Trigonal Ga2AlBAs4 from first principles

Ga2AlBAs4 was built from Ga2AlBN4 (P3m1; itself made from GaN by substitution) by replacing N by As.

The geometry is from PBEsol (VASP, 520 eV cutoff) under symmetry constraints. Single-point runs followed with r2SCAN (our DFT code). Values from the machine-learned potential PET-OMAD-S follow a separate relaxation.

Computing times, on virtual CPUs of a shared Intel Xeon (Granite Rapids) server
Method | k-points | One run
PBEsol (VASP) | 9×9×3 | not given
r2SCAN (our DFT code) | 9×9×3 | 45 s on 1 CPU
PET-OMAD-S | n/a | under 1 s on 1 CPU
One run is the wall time to compute the 8-atom cell from scratch, at fixed geometry with those k-points, plus any analysis of its bands, orbitals and charges, which differs between methods.

The crystal is trigonal (P3m1). Its primitive cell in JSON:
{"lattice_angstrom": [[3.8369, 0.0, 0.0], [-1.9185, 3.3229, 0.0], [0.0, 0.0, 12.8289]], "species": ["B", "As", "As", "As", "As", "Al", "Ga", "Ga"], "fractional": [[0.0, 0.0, 0.2535], [0.0, 0.0, 0.4168], [0.6667, 0.3333, 0.2037], [0.0, 0.0, 0.9416], [0.6667, 0.3333, 0.6805], [0.6667, 0.3333, 0.4896], [0.0, 0.0, 0.7518], [0.6667, 0.3333, 0.0124]]}

Al has 4 As at 2.40 to 2.45 Å; Ga has 4 As at 2.39 to 2.45 Å; B has 4 As at 2.09 to 2.31 Å.

Band gap (eV): PBEsol gives 0.00, r2SCAN gives 0.14
Formation energy (eV/atom): PBEsol gives −0.103, PET-OMAD-S gives −0.108
Volume per atom (Å³): PBEsol gives 20.45, PET-OMAD-S gives 20.43
Bulk modulus (GPa): PET-OMAD-S gives 75

It has no band gap in PBEsol.

At 0 K, PET-OMAD-S finds no imaginary vibration in a supercell of 32 atoms.